Relaxed structures: AgIn

The outermost plane of In on both faces of a (100) film of AgIn was replaced by Al, Sn or Bi. The film has 6 atoms in its cell. They relaxed, at the in-plane lattice that an earlier step gave it.

A (100) film of AgIn, about 7 Å thick (on the ordered crystal's own axes), relaxed in PBEsol (GPAW):
6
Lattice="4.839 0 0 0 3.4827 0 0 0 17.7758" pbc="T T F"
In 1.034 1.741 6.305
Ag 3.484 0 6.663
In 1.726 0 8.888
Ag 4.145 1.741 8.888
Ag 4.806 0 11.113
In 2.418 1.741 11.471

A (100) film of AgIn, about 7 Å thick (on the ordered crystal's own axes), relaxed in LDA (VASP):
6
Lattice="4.839 0 0 0 3.4827 0 0 0 17.7758" pbc="T T F"
In 1.026 1.741 6.358
Ag 3.488 0 6.73
In 1.726 0 8.888
Ag 4.145 1.741 8.888
Ag 4.802 0 11.046
In 2.425 1.741 11.417

A (100) film of AgIn, about 7 Å thick (on the ordered crystal's own axes), relaxed in rev-vdW-DF2 (CP2K):
6
Lattice="4.839 0 0 0 3.4827 0 0 0 17.7758" pbc="T T F"
In 1.06 1.741 6.103
Ag 3.5 0 6.566
In 1.726 0 8.888
Ag 4.145 1.741 8.888
Ag 4.79 0 11.21
In 2.391 1.741 11.673

A (100) film of AgIn, about 7 Å thick (on the ordered crystal's own axes), with Al for the outermost In, relaxed in PBEsol (GPAW):
6
Lattice="4.839 0 0 0 3.4827 0 0 0 18.2297" pbc="T T F"
Al 0.926 1.741 6.817
Ag 3.41 0 6.854
In 1.726 0 9.115
Ag 4.145 1.741 9.115
Ag 0.041 0 11.375
Al 2.526 1.741 11.413

A (100) film of AgIn, about 7 Å thick (on the ordered crystal's own axes), with Al for the outermost In, relaxed in rev-vdW-DF2 (CP2K):
6
Lattice="4.839 0 0 0 3.4827 0 0 0 18.2297" pbc="T T F"
Ag 3.369 0 6.738
Al 0.917 1.741 6.733
In 1.726 0 9.115
Ag 4.145 1.741 9.115
Ag 0.082 0 11.492
Al 2.534 1.741 11.497

A (100) film of AgIn, about 7 Å thick (on the ordered crystal's own axes), with Sn for the outermost In, relaxed in PBEsol (GPAW):
6
Lattice="4.839 0 0 0 3.4827 0 0 0 18.2297" pbc="T T F"
Sn 0.831 1.741 6.54
Ag 3.32 0 6.811
In 1.726 0 9.115
Ag 4.145 1.741 9.115
Ag 0.132 0 11.419
Sn 2.62 1.741 11.69

A (100) film of AgIn, about 7 Å thick (on the ordered crystal's own axes), with Sn for the outermost In, relaxed in rev-vdW-DF2 (CP2K) (doubtful: this method may have relaxed the cell to another structure than the given one):
6
Lattice="4.839 0 0 0 3.4827 0 0 0 18.2297" pbc="T T F"
Sn 1.264 1.741 6.274
Ag 3.68 0 6.846
In 1.726 0 9.115
Ag 4.145 1.741 9.115
Ag 4.61 0 11.384
Sn 2.187 1.741 11.955

A (100) film of AgIn, about 7 Å thick (on the ordered crystal's own axes), with Bi for the outermost In, relaxed in PBEsol (GPAW):
6
Lattice="4.839 0 0 0 3.4827 0 0 0 18.2297" pbc="T T F"
Bi 0.742 1.741 6.433
Ag 3.261 0 6.837
In 1.726 0 9.115
Ag 4.145 1.741 9.115
Ag 0.191 0 11.393
Bi 2.709 1.741 11.797

A (100) film of AgIn, about 7 Å thick (on the ordered crystal's own axes), with Bi for the outermost In, relaxed in LDA (VASP):
6
Lattice="4.839 0 0 0 3.4827 0 0 0 18.2297" pbc="T T F"
Bi 0.759 1.741 6.478
Ag 3.297 0 6.906
In 1.726 0 9.115
Ag 4.145 1.741 9.115
Ag 0.154 0 11.324
Bi 2.692 1.741 11.751

A (100) film of AgIn, about 7 Å thick (on the ordered crystal's own axes), with Bi for the outermost In, relaxed in rev-vdW-DF2 (CP2K) (doubtful: this method may have relaxed the cell to another structure than the given one):
6
Lattice="4.839 0 0 0 3.4827 0 0 0 18.2297" pbc="T T F"
Bi 1.092 1.741 5.979
Ag 3.57 0 6.882
In 1.726 0 9.115
Ag 4.145 1.741 9.115
Ag 4.72 0 11.348
Bi 2.36 1.741 12.251
